Relaxed structures: CoAu2Sn4

In CoAu2Sn4, a fraction x of the Co atoms was replaced by Cu. Every composition used one cell of 14 atoms with 2 of these sites, and the atoms and the lattice relaxed.

CoAu2Sn4 (P-1), relaxed in r2SCAN (VASP):
{"group": "P-1", "cell": {"a": 4.103, "b": 6.691, "c": 6.742, "alpha": 119.4, "beta": 107.47, "gamma": 90.31}, "sites": [["Au", "2i", 0.2533, 0.2578, 0.5072], ["Co", "1a", 0, 0, 0], ["Sn", "2i", 0.1014, 0.4478, 0.2038], ["Sn", "2i", 0.3936, 0.0492, 0.7838]]}

CoAu2Sn4 (P-1), relaxed in PBEsol (Quantum ESPRESSO):
{"group": "P-1", "cell": {"a": 4.067, "b": 6.638, "c": 6.702, "alpha": 119.5, "beta": 107.42, "gamma": 90.31}, "sites": [["Au", "2i", 0.2514, 0.2558, 0.5036], ["Co", "1a", 0, 0, 0], ["Sn", "2i", 0.1023, 0.4499, 0.2054], ["Sn", "2i", 0.3946, 0.0542, 0.7857]]}

CoCuAu4Sn8 (P-1), relaxed in PBEsol (Quantum ESPRESSO):
{"group": "P-1", "cell": {"a": 6.674, "b": 6.72, "c": 7.95, "alpha": 106.44, "beta": 105.84, "gamma": 106.85}, "sites": [["Au", "2i", 0.2452, 0.7486, 0.0041], ["Au", "2i", 0.2465, 0.7618, 0.4954], ["Co", "1h", 0.5, 0.5, 0.5], ["Cu", "1a", 0, 0, 0], ["Sn", "2i", 0.0674, 0.2884, 0.3419], ["Sn", "2i", 0.0791, 0.2855, 0.8286], ["Sn", "2i", 0.4385, 0.2277, 0.6731], ["Sn", "2i", 0.4544, 0.2308, 0.1757]]}

CuAu2Sn4 (P-1), relaxed in r2SCAN (VASP):
{"group": "P-1", "cell": {"a": 4.211, "b": 6.708, "c": 6.719, "alpha": 105.21, "beta": 108.17, "gamma": 107.8}, "sites": [["Au", "2i", 0.007, 0.7566, 0.2591], ["Cu", "1a", 0, 0, 0], ["Sn", "2i", 0.3299, 0.7155, 0.9409], ["Sn", "2i", 0.3528, 0.2435, 0.4593]]}

CuAu2Sn4 (P-1), relaxed in PBEsol (Quantum ESPRESSO):
{"group": "P-1", "cell": {"a": 4.17, "b": 6.655, "c": 6.668, "alpha": 105.32, "beta": 107.69, "gamma": 108.07}, "sites": [["Au", "2i", 0.0071, 0.2583, 0.7582], ["Cu", "1a", 0, 0, 0], ["Sn", "2i", 0.3269, 0.9363, 0.7134], ["Sn", "2i", 0.3544, 0.4596, 0.2443]]}
